Relaxed structures: Ca3Hg3As2P

In Ca3Hg3As2P, one As atom in 6 (next to 6 Ca and 3 Hg) was replaced by Si, Ge or Te. All runs used one cell of 27 atoms, in which the atoms and the lattice relaxed.

Ca3Hg3As2P (P3), relaxed in PBE (VASP):
{"group": "P3", "cell": {"a": 7.728, "c": 4.241}, "sites": [["As", "1a", 0, 0, 0.4968], ["As", "1c", "2/3", "1/3", 0.002], ["Ca", "3d", 0.0068, 0.5989, 0.5014], ["Hg", "3d", 0.0035, 0.2623, 0.9983], ["P", "1b", "1/3", "2/3", 0.0021]]}

Si substituting for As (next to 6 Ca and 3 Hg) in Ca3Hg3As2P (P3), 1 in 6, relaxed in PBE (VASP):
{"group": "R3", "cell": {"a": 13.274, "c": 12.883}, "sites": [["As", "3a", 0, 0, 0.3361], ["As", "3a", 0, 0, 0.6597], ["As", "9b", 0.012, 0.672, 0.8386], ["Ca", "9b", 0.057, 0.1999, 0.1701], ["Ca", "9b", 0.0618, 0.1994, 0.8223], ["Ca", "9b", 0.0709, 0.2022, 0.5026], ["Hg", "9b", 0.1698, 0.7625, 0.3373], ["Hg", "9b", 0.1768, 0.7366, 0.6635], ["Hg", "9b", 0.1785, 0.7628, 0.0078], ["P", "9b", 0.0294, 0.3444, 0.6604], ["Si", "3a", 0, 0, 0.9965]]}

Ge substituting for As (next to 6 Ca and 3 Hg) in Ca3Hg3As2P (P3), 1 in 6, relaxed in PBE (VASP):
{"group": "R3", "cell": {"a": 13.306, "c": 12.877}, "sites": [["As", "3a", 0, 0, 0.6697], ["As", "3a", 0, 0, 0.9941], ["As", "9b", 0.0072, 0.6689, 0.1705], ["Ca", "9b", 0.0586, 0.1998, 0.5032], ["Ca", "9b", 0.0633, 0.2003, 0.1575], ["Ca", "9b", 0.0676, 0.2023, 0.8358], ["Ge", "3a", 0, 0, 0.3304], ["Hg", "9b", 0.172, 0.7628, 0.6702], ["Hg", "9b", 0.1733, 0.7405, 0.9975], ["Hg", "9b", 0.1773, 0.76, 0.3383], ["P", "9b", 0.0272, 0.3462, 0.9957]]}

Te substituting for As (next to 6 Ca and 3 Hg) in Ca3Hg3As2P (P3), 1 in 6, relaxed in PBE (VASP):
{"group": "R3", "cell": {"a": 13.653, "c": 12.709}, "sites": [["As", "3a", 0, 0, 0.0025], ["As", "3a", 0, 0, 0.6651], ["As", "9b", 0.0002, 0.6668, 0.4988], ["Ca", "9b", 0.0595, 0.1952, 0.829], ["Ca", "9b", 0.0633, 0.205, 0.1691], ["Ca", "9b", 0.0653, 0.2094, 0.5035], ["Hg", "9b", 0.1636, 0.7391, 0.3297], ["Hg", "9b", 0.1651, 0.7789, 0.9991], ["Hg", "9b", 0.1824, 0.7627, 0.6683], ["P", "9b", 0.0406, 0.3437, 0.3349], ["Te", "3a", 0, 0, 0.3354]]}
